Relaxed structures: HfTi2WN4

In HfTi2WN4 at 4.5 GPa, every Ti atom was replaced by V or Zr. Each began in the structure of HfTi2WN4, and the atoms and the lattice relaxed at 4.5 GPa within its symmetry.

HfV2WN4 (P3m1), at 4.5 GPa, relaxed in PBE (VASP):
{"group": "P3m1", "cell": {"a": 2.885, "c": 10.758}, "sites": [["Hf", "1b", "1/3", "2/3", 0.6147], ["N", "1c", "2/3", "1/3", 0.0093], ["N", "1c", "2/3", "1/3", 0.2477], ["N", "1c", "2/3", "1/3", 0.4814], ["N", "1c", "2/3", "1/3", 0.7613], ["V", "1a", 0, 0, 0.3674], ["V", "1b", "1/3", "2/3", 0.1346], ["W", "1a", 0, 0, 0.8837]]}

HfZr2WN4 (P3m1), at 4.5 GPa, relaxed in PBE (VASP):
{"group": "P3m1", "cell": {"a": 3.065, "c": 11.132}, "sites": [["Hf", "1b", "1/3", "2/3", 0.6214], ["N", "1c", "2/3", "1/3", 0.2507], ["N", "1c", "2/3", "1/3", 0.5041], ["N", "1c", "2/3", "1/3", 0.7593], ["N", "1c", "2/3", "1/3", 0.9861], ["W", "1a", 0, 0, 0.8742], ["Zr", "1a", 0, 0, 0.3761], ["Zr", "1b", "1/3", "2/3", 0.128]]}
